Orthorhombic Mg4MoW3N8 from first principles

This crystal was modelled from MgMoN2 (P63/mmc) by replacing 75% of the Mo by W in an ordered pattern.

How was it computed?
VASP relaxed the cell in r2SCAN, with PBE PAW potentials (N, Mg, Mo_sv, W_sv), a 520 eV cutoff, Gaussian smearing of 0.02 eV. That geometry also served for G0W0@r2SCAN (VASP).

Computing times, on virtual CPUs of a shared Intel Xeon server
Method | k-points | One run
r2SCAN (VASP) | 8×8×8 | 4.1 min on 4 CPUs
OFR2 (VASP) | 8×8×8 | 2.7 min on 4 CPUs
G0W0@r2SCAN (VASP) | 4×4×4 | 33 min on 16 CPUs
evGW0@PBEsol (VASP) | 3×3×3 | 21 min on 16 CPUs
One run is the wall time to compute the 16-atom cell from scratch, at fixed geometry with those k-points, plus any analysis of its bands, orbitals and charges, which differs between methods.

The G0W0@r2SCAN k-mesh misses a band edge, which was reached by a step of 0.20 eV along the r2SCAN bands. Spin-orbit coupling is left out of the properties listed below, though the crystal holds W.

What does the calculation predict?
Method | Band gap (eV) | Formation energy (eV/atom) | Volume per atom (Å³) | Harmonic-mean electron mass (m_e)
r2SCAN | 0.90 | −1.112 | 9.69 | 0.590
G0W0@r2SCAN | 1.35 | n/a | n/a | n/a

In r2SCAN the gap is indirect; the valence edge is mainly W d and N p; the conduction edge is mainly Mo d and W d. The self-consistent evGW0@PBEsol in the program VASP gives a band gap of 1.45 eV. The machine-learned potential SevenNet-0 disagrees on the formation energy, giving −0.779 eV/atom.

What is known of its stability?
At 0 K, the machine-learned potential SevenNet-0 finds no imaginary vibration in a supercell of 64 atoms.

Where are the atoms?
The crystal is orthorhombic (Imm2). Its primitive cell in POSCAR format:
Mg4MoW3N8
1.0
-2.913 0 0
0 5.0456 0
-1.4565 -2.5228 -10.5513
N Mg W Mo
8 4 3 1
Direct
0.3136 0.0176 0.3729
0.8135 0.5221 0.3731
0.6867 0.9802 0.6266
0.1868 0.4797 0.6264
0.5632 0.1032 0.8736
0.0633 0.6036 0.8734
0.4364 0.8947 0.1271
0.9365 0.399 0.1269
0.9995 0.0008 0.001
0.5002 0.4996 0.9997
0.2498 0.75 0.5003
0.7505 0.2498 0.499
0.125 0.2083 0.75
0.625 0.7083 0.75
0.875 0.7899 0.25
0.375 0.2933 0.25